Relaxed structures: ScBi2InO6

The amount of Cd in ScBi2InO6 was varied, by putting it in place of one Sc atom in cells of 70 and 40 atoms. In each cell the atoms and the lattice relaxed.

ScBi2InO6 (R3), relaxed in r2SCAN:
{"group": "R3", "cell": {"a": 5.805, "c": 14.531}, "sites": [["Bi", "3a", 0, 0, 0.0013], ["Bi", "3a", 0, 0, 0.5011], ["In", "3a", 0, 0, 0.7169], ["O", "9b", 0.0961, 0.3575, 0.2768], ["O", "9b", 0.0968, 0.7286, 0.7783], ["Sc", "3a", 0, 0, 0.2161]]}

ScBi2InO6 (R3), relaxed in HSE06:
{"group": "R3", "cell": {"a": 5.809, "c": 14.655}, "sites": [["Bi", "3a", 0, 0, 0.4951], ["Bi", "3a", 0, 0, 0.995], ["In", "3a", 0, 0, 0.2833], ["O", "9b", 0.0249, 0.4361, 0.0578], ["O", "9b", 0.0349, 0.5989, 0.5561], ["Sc", "3a", 0, 0, 0.7844]]}

Cd substituting for Sc in ScBi2InO6 (R3), 14.3% Cd, spin-polarized, relaxed in r2SCAN:
{"group": "R3", "cell": {"a": 15.379, "c": 14.531}, "sites": [["Bi", "3a", 0, 0, 0.5018], ["Bi", "3a", 0, 0, 0.993], ["Bi", "9b", 0.0463, 0.2399, 0.6665], ["Bi", "9b", 0.0473, 0.2382, 0.1656], ["Bi", "9b", 0.1419, 0.712, 0], ["Bi", "9b", 0.1443, 0.7158, 0.5008], ["Cd", "3a", 0, 0, 0.7713], ["In", "3a", 0, 0, 0.2838], ["In", "9b", 0.0495, 0.2396, 0.9492], ["In", "9b", 0.1415, 0.7147, 0.283], ["O", "9b", 0.012, 0.7039, 0.2228], ["O", "9b", 0.0128, 0.8819, 0.2227], ["O", "9b", 0.0274, 0.5455, 0.0545], ["O", "9b", 0.0353, 0.3384, 0.0547], ["O", "9b", 0.0453, 0.6042, 0.3914], ["O", "9b", 0.0555, 0.9314, 0.8907], ["O", "9b", 0.0712, 0.8935, 0.5571], ["O", "9b", 0.0791, 0.5742, 0.7244], ["O", "9b", 0.1057, 0.3589, 0.5513], ["O", "9b", 0.1129, 0.0174, 0.3918], ["O", "9b", 0.1538, 0.4153, 0.2221], ["O", "9b", 0.1565, 0.0801, 0.7223], ["O", "9b", 0.1669, 0.37, 0.887], ["O", "9b", 0.1783, 0.0511, 0.0553], ["Sc", "9b", 0.0467, 0.2368, 0.4512], ["Sc", "9b", 0.1429, 0.7153, 0.7841]]}

Cd substituting for Sc in ScBi2InO6 (R3), 14.3% Cd, spin-polarized, relaxed in PBEsol:
{"group": "R3", "cell": {"a": 15.296, "c": 14.486}, "sites": [["Bi", "3a", 0, 0, 0.5033], ["Bi", "3a", 0, 0, 0.9966], ["Bi", "9b", 0.0469, 0.2402, 0.6687], ["Bi", "9b", 0.0477, 0.2382, 0.1682], ["Bi", "9b", 0.1424, 0.7128, 0.002], ["Bi", "9b", 0.1441, 0.7159, 0.5025], ["Cd", "3a", 0, 0, 0.7726], ["In", "3a", 0, 0, 0.2835], ["In", "9b", 0.0494, 0.2395, 0.9497], ["In", "9b", 0.1416, 0.7147, 0.2829], ["O", "9b", 0.0103, 0.7015, 0.2218], ["O", "9b", 0.0151, 0.8827, 0.2212], ["O", "9b", 0.0283, 0.5468, 0.0541], ["O", "9b", 0.0326, 0.3381, 0.0541], ["O", "9b", 0.045, 0.6013, 0.3901], ["O", "9b", 0.0539, 0.9293, 0.8911], ["O", "9b", 0.0703, 0.8949, 0.5558], ["O", "9b", 0.0762, 0.5738, 0.7238], ["O", "9b", 0.1085, 0.3598, 0.5508], ["O", "9b", 0.115, 0.0191, 0.3905], ["O", "9b", 0.1522, 0.4131, 0.2209], ["O", "9b", 0.1563, 0.0785, 0.7219], ["O", "9b", 0.1659, 0.3715, 0.8861], ["O", "9b", 0.1751, 0.0506, 0.0549], ["Sc", "9b", 0.0469, 0.2369, 0.4513], ["Sc", "9b", 0.143, 0.7151, 0.784]]}

Cd substituting for Sc in ScBi2InO6 (R3), 14.3% Cd, spin-polarized, relaxed in HSE06:
{"group": "R3", "cell": {"a": 15.372, "c": 14.645}, "sites": [["Bi", "3a", 0, 0, 0.0113], ["Bi", "3a", 0, 0, 0.5008], ["Bi", "9b", 0.0451, 0.8082, 0.6696], ["Bi", "9b", 0.049, 0.8106, 0.1694], ["Bi", "9b", 0.1393, 0.4269, 0.0037], ["Bi", "9b", 0.1418, 0.4278, 0.5047], ["Cd", "3a", 0, 0, 0.2297], ["In", "3a", 0, 0, 0.7159], ["In", "9b", 0.0474, 0.8081, 0.3836], ["In", "9b", 0.1431, 0.4269, 0.7174], ["O", "9b", 0.0059, 0.3711, 0.2777], ["O", "9b", 0.0177, 0.1124, 0.6069], ["O", "9b", 0.0243, 0.4363, 0.7814], ["O", "9b", 0.0356, 0.5016, 0.4448], ["O", "9b", 0.0385, 0.6799, 0.4427], ["O", "9b", 0.0518, 0.1812, 0.9435], ["O", "9b", 0.0717, 0.2497, 0.4438], ["O", "9b", 0.0751, 0.9185, 0.2778], ["O", "9b", 0.106, 0.7277, 0.9406], ["O", "9b", 0.1241, 0.0673, 0.1088], ["O", "9b", 0.1302, 0.1186, 0.7757], ["O", "9b", 0.1486, 0.7874, 0.2772], ["O", "9b", 0.1725, 0.7589, 0.6075], ["O", "9b", 0.1791, 0.1069, 0.442], ["Sc", "9b", 0.0488, 0.8098, 0.882], ["Sc", "9b", 0.1432, 0.4303, 0.215]]}

Cd substituting for Sc in ScBi2InO6 (R3), 25% Cd, spin-polarized, relaxed in r2SCAN:
{"group": "R3", "cell": {"a": 11.626, "c": 14.548}, "sites": [["Bi", "3a", 0, 0, 0.4973], ["Bi", "3a", 0, 0, 0.9947], ["Bi", "9b", 0.0009, 0.5003, 0.5027], ["Bi", "9b", 0.0026, 0.5035, 0.9999], ["Cd", "3a", 0, 0, 0.7704], ["In", "3a", 0, 0, 0.2819], ["In", "9b", 0.166, 0.335, 0.6168], ["O", "9b", 0.0437, 0.8447, 0.7237], ["O", "9b", 0.0442, 0.3629, 0.7267], ["O", "9b", 0.0452, 0.6813, 0.2193], ["O", "9b", 0.051, 0.1841, 0.2211], ["O", "9b", 0.1388, 0.4529, 0.2245], ["O", "9b", 0.1463, 0.6717, 0.7183], ["O", "9b", 0.1507, 0.0183, 0.8907], ["O", "9b", 0.1569, 0.1158, 0.3891], ["Sc", "9b", 0.0021, 0.498, 0.7849]]}

Cd substituting for Sc in ScBi2InO6 (R3), 25% Cd, spin-polarized, relaxed in PBEsol:
{"group": "R3", "cell": {"a": 11.569, "c": 14.522}, "sites": [["Bi", "3a", 0, 0, 0.4997], ["Bi", "3a", 0, 0, 0.996], ["Bi", "9b", 0.003, 0.5034, 0.002], ["Bi", "9b", 0.1664, 0.832, 0.837], ["Cd", "3a", 0, 0, 0.7714], ["In", "3a", 0, 0, 0.2821], ["In", "9b", 0.1656, 0.3344, 0.6166], ["O", "9b", 0.041, 0.3616, 0.7254], ["O", "9b", 0.0416, 0.8437, 0.723], ["O", "9b", 0.0429, 0.6818, 0.2187], ["O", "9b", 0.0478, 0.1841, 0.2202], ["O", "9b", 0.1423, 0.4566, 0.2227], ["O", "9b", 0.1467, 0.6723, 0.7197], ["O", "9b", 0.1507, 0.0174, 0.891], ["O", "9b", 0.1578, 0.1209, 0.3881], ["Sc", "9b", 0.0014, 0.4978, 0.785]]}

Cd substituting for Sc in ScBi2InO6 (R3), 25% Cd, spin-polarized, relaxed in HSE06:
{"group": "R3", "cell": {"a": 11.614, "c": 14.64}, "sites": [["Bi", "3a", 0, 0, 0.4937], ["Bi", "3a", 0, 0, 0.9933], ["Bi", "9b", 0.0016, 0.4995, 0.5002], ["Bi", "9b", 0.0019, 0.5037, 0.9966], ["Cd", "3a", 0, 0, 0.7707], ["In", "3a", 0, 0, 0.2817], ["In", "9b", 0.1661, 0.3353, 0.6171], ["O", "9b", 0.0452, 0.8459, 0.724], ["O", "9b", 0.0455, 0.3635, 0.7282], ["O", "9b", 0.0471, 0.6814, 0.2203], ["O", "9b", 0.0525, 0.1841, 0.2217], ["O", "9b", 0.1363, 0.4503, 0.2254], ["O", "9b", 0.1478, 0.6715, 0.7187], ["O", "9b", 0.1506, 0.0181, 0.892], ["O", "9b", 0.1569, 0.113, 0.39], ["Sc", "9b", 0.0028, 0.4983, 0.7851]]}
